Relaxed structures: ScAlN2

A uniaxial stress strained ScAlN2 along [11-20]. Positive strain is tensile. Indices refer to the conventional cell of the ordered crystal (R-3m). On the cubic axes of the simpler crystal in which Al and Sc aren't told apart, [11-20] is of the type <110>. The atoms and the rest of the lattice relaxed, so that the only stress is the imposed one.

ScAlN2 (R-3m), relaxed in AM05 (VASP):
{"group": "R-3m", "cell": {"a": 3.032, "c": 14.691}, "sites": [["Al", "3a", 0, 0, 0], ["N", "6c", 0, 0, 0.2565], ["Sc", "3b", 0, 0, 0.5]]}

ScAlN2 (R-3m), relaxed in rSCAN (VASP):
{"group": "R-3m", "cell": {"a": 3.034, "c": 14.741}, "sites": [["Al", "3b", 0, 0, 0.5], ["N", "6c", 0, 0, 0.2431], ["Sc", "3a", 0, 0, 0]]}

ScAlN2 (R-3m), +1% uniaxial strain along [11-20], relaxed in r2SCAN (our DFT code):
{"group": "C2/m", "cell": {"a": 5.244, "b": 3.068, "c": 5.203, "beta": 109.32}, "sites": [["Al", "2d", 0, 0.5, 0.5], ["N", "4i", 0.2448, 0, 0.7301], ["Sc", "2a", 0, 0, 0]]}

ScAlN2 (R-3m), +1% uniaxial strain along [11-20], relaxed in PBEsol (our DFT code):
{"group": "C2/m", "cell": {"a": 5.235, "b": 3.061, "c": 5.182, "beta": 109.42}, "sites": [["Al", "2a", 0, 0, 0], ["N", "4i", 0.245, 0.5, 0.2313], ["Sc", "2d", 0, 0.5, 0.5]]}

ScAlN2 (R-3m), +1% uniaxial strain along [11-20], relaxed in AM05 (VASP):
{"group": "C2/m", "cell": {"a": 5.237, "b": 3.063, "c": 5.185, "beta": 109.41}, "sites": [["Al", "2a", 0, 0, 0], ["N", "4i", 0.2448, 0.5, 0.2308], ["Sc", "2d", 0, 0.5, 0.5]]}

ScAlN2 (R-3m), +1% uniaxial strain along [11-20], relaxed in rSCAN (VASP):
{"group": "C2/m", "cell": {"a": 5.24, "b": 3.065, "c": 5.202, "beta": 109.34}, "sites": [["Al", "2a", 0, 0, 0], ["N", "4i", 0.2444, 0.5, 0.2293], ["Sc", "2d", 0, 0.5, 0.5]]}

ScAlN2 (R-3m), +1% uniaxial strain along [11-20], relaxed in optB88-vdW (CP2K):
{"group": "C2/m", "cell": {"a": 5.263, "b": 3.079, "c": 5.219, "beta": 109.31}, "sites": [["Al", "2a", 0, 0, 0], ["N", "4i", 0.2448, 0.5, 0.2302], ["Sc", "2d", 0, 0.5, 0.5]]}

ScAlN2 (R-3m), +2% uniaxial strain along [11-20], relaxed in r2SCAN (our DFT code):
{"group": "C2/m", "cell": {"a": 5.229, "b": 3.098, "c": 5.188, "beta": 109.01}, "sites": [["Al", "2d", 0, 0.5, 0.5], ["N", "4i", 0.2462, 0, 0.7303], ["Sc", "2a", 0, 0, 0]]}

ScAlN2 (R-3m), +2% uniaxial strain along [11-20], relaxed in PBEsol (our DFT code):
{"group": "C2/m", "cell": {"a": 5.221, "b": 3.092, "c": 5.167, "beta": 109.16}, "sites": [["Al", "2a", 0, 0, 0], ["N", "4i", 0.2462, 0.5, 0.2315], ["Sc", "2d", 0, 0.5, 0.5]]}

ScAlN2 (R-3m), +2% uniaxial strain along [11-20], relaxed in AM05 (VASP):
{"group": "C2/m", "cell": {"a": 5.223, "b": 3.094, "c": 5.171, "beta": 109.15}, "sites": [["Al", "2a", 0, 0, 0], ["N", "4i", 0.2461, 0.5, 0.231], ["Sc", "2d", 0, 0.5, 0.5]]}

ScAlN2 (R-3m), +2% uniaxial strain along [11-20], relaxed in rSCAN (VASP):
{"group": "C2/m", "cell": {"a": 5.226, "b": 3.095, "c": 5.188, "beta": 109.04}, "sites": [["Al", "2d", 0, 0.5, 0.5], ["N", "4i", 0.2458, 0, 0.7295], ["Sc", "2a", 0, 0, 0]]}

ScAlN2 (R-3m), +2% uniaxial strain along [11-20], relaxed in optB88-vdW (CP2K):
{"group": "C2/m", "cell": {"a": 5.247, "b": 3.109, "c": 5.203, "beta": 108.96}, "sites": [["Al", "2a", 0, 0, 0], ["N", "4i", 0.2464, 0.5, 0.2304], ["Sc", "2d", 0, 0.5, 0.5]]}

ScAlN2 (R-3m), +3% uniaxial strain along [11-20], relaxed in r2SCAN (our DFT code):
{"group": "C2/m", "cell": {"a": 5.215, "b": 3.129, "c": 5.174, "beta": 108.7}, "sites": [["Al", "2a", 0, 0, 0], ["N", "4i", 0.2476, 0.5, 0.2306], ["Sc", "2d", 0, 0.5, 0.5]]}

ScAlN2 (R-3m), +3% uniaxial strain along [11-20], relaxed in PBEsol (our DFT code):
{"group": "C2/m", "cell": {"a": 5.208, "b": 3.122, "c": 5.154, "beta": 108.9}, "sites": [["Al", "2a", 0, 0, 0], ["N", "4i", 0.2474, 0.5, 0.2318], ["Sc", "2d", 0, 0.5, 0.5]]}

ScAlN2 (R-3m), +3% uniaxial strain along [11-20], relaxed in AM05 (VASP):
{"group": "C2/m", "cell": {"a": 5.209, "b": 3.124, "c": 5.157, "beta": 108.89}, "sites": [["Al", "2a", 0, 0, 0], ["N", "4i", 0.2473, 0.5, 0.2312], ["Sc", "2d", 0, 0.5, 0.5]]}

ScAlN2 (R-3m), +3% uniaxial strain along [11-20], relaxed in rSCAN (VASP):
{"group": "C2/m", "cell": {"a": 5.212, "b": 3.125, "c": 5.174, "beta": 108.74}, "sites": [["Al", "2a", 0, 0, 0], ["N", "4i", 0.2471, 0.5, 0.2297], ["Sc", "2d", 0, 0.5, 0.5]]}

ScAlN2 (R-3m), +3% uniaxial strain along [11-20], relaxed in optB88-vdW (CP2K):
{"group": "C2/m", "cell": {"a": 5.232, "b": 3.14, "c": 5.189, "beta": 108.62}, "sites": [["Al", "2a", 0, 0, 0], ["N", "4i", 0.2479, 0.5, 0.2307], ["Sc", "2d", 0, 0.5, 0.5]]}

ScAlN2 (R-3m), +3% uniaxial strain along [11-20], other dimensions held, relaxed in r2SCAN (our DFT code):
{"group": "C2/m", "cell": {"a": 5.262, "b": 3.129, "c": 5.22, "beta": 109.63}, "sites": [["Al", "2a", 0, 0, 0], ["N", "4i", 0.2461, 0.5, 0.2307], ["Sc", "2d", 0, 0.5, 0.5]]}

ScAlN2 (R-3m), +3% uniaxial strain along [11-20], other dimensions held, relaxed in PBEsol (our DFT code):
{"group": "C2/m", "cell": {"a": 5.25, "b": 3.122, "c": 5.196, "beta": 109.68}, "sites": [["Al", "2a", 0, 0, 0], ["N", "4i", 0.2462, 0.5, 0.2319], ["Sc", "2d", 0, 0.5, 0.5]]}

ScAlN2 (R-3m), +3% uniaxial strain along [11-20], other dimensions held, relaxed in AM05 (VASP):
{"group": "C2/m", "cell": {"a": 5.253, "b": 3.124, "c": 5.201, "beta": 109.68}, "sites": [["Al", "2a", 0, 0, 0], ["N", "4i", 0.2461, 0.5, 0.2314], ["Sc", "2d", 0, 0.5, 0.5]]}

ScAlN2 (R-3m), +3% uniaxial strain along [11-20], other dimensions held, relaxed in rSCAN (VASP):
{"group": "C2/m", "cell": {"a": 5.256, "b": 3.125, "c": 5.217, "beta": 109.62}, "sites": [["Al", "2a", 0, 0, 0], ["N", "4i", 0.2458, 0.5, 0.2298], ["Sc", "2d", 0, 0.5, 0.5]]}

ScAlN2 (R-3m), +3% uniaxial strain along [11-20], other dimensions held, relaxed in optB88-vdW (CP2K):
{"group": "C2/m", "cell": {"a": 5.28, "b": 3.14, "c": 5.237, "beta": 109.64}, "sites": [["Al", "2a", 0, 0, 0], ["N", "4i", 0.2462, 0.5, 0.2308], ["Sc", "2d", 0, 0.5, 0.5]]}
